Pb2GaVO6 (P4/mmm)

Pb2GaVO6 was built from Pb2GaNbO6 (P4/mmm; itself made from PbTiO3 by substitution) by replacing Nb by V.

How was it computed?
VASP relaxed the cell in PBE, with PBE PAW potentials (O, V_sv, Ga_d, Pb_d), a 520 eV cutoff, Gaussian smearing of 0.1 eV. A copy was also relaxed with the machine-learned potential PET-MAD-S 1.6.

Computing times, on virtual CPUs of a shared server
Method | k-points | One run
PBE (VASP) | 8×8×4 | 3.6 min on 1 CPU
PET-MAD-S 1.6 | n/a | under 1 s on 1 CPU
One run is the wall time to compute the 10-atom cell from scratch, at fixed geometry with those k-points, plus any analysis of its bands, orbitals and charges, which differs between methods.

A machine-learned potential finds that this structure, once disturbed, distorts and gains at least 80 meV per atom. The density of states is a broadened average over interpolated bands, and can be 20% or more from the value at the Fermi level itself. The orbitals' densities at the program's own Fermi level add up to more than the PBE density of states. Two such values in three are over 10% too low, and some by half.

Where are the atoms?
data_Pb2GaVO6
_symmetry_space_group_name_H-M 'P4/mmm'
_symmetry_Int_Tables_number 123
_cell_length_a 3.915
_cell_length_b 3.915
_cell_length_c 7.912
_cell_angle_alpha 90
_cell_angle_beta 90
_cell_angle_gamma 90
loop_
_atom_site_label
_atom_site_fract_x
_atom_site_fract_y
_atom_site_fract_z
O1 0 0.5 0
O2 0.5 0.5 0.2663
O3 0 0.5 0.5
Ga1 0.5 0.5 0
V1 0.5 0.5 0.5
Pb1 0 0 0.2329

What does the calculation predict?
Property | Method and value
Formation energy (eV/atom) | PBE gives −1.649
Volume per atom (Å³) | PBE gives 12.13, PET-MAD-S 1.6 gives 11.71
Bulk modulus (GPa) | PET-MAD-S 1.6 gives 171
Density of states at E_F (states/eV per atom) | PBE gives 0.05

It has no band gap in PBE, and the states at the Fermi level are mainly O p and V d.

What is known of its stability?
At 0 K, PET-MAD-S 1.6 finds it unstable, with imaginary vibration at the zone centre (down to 408i cm⁻¹).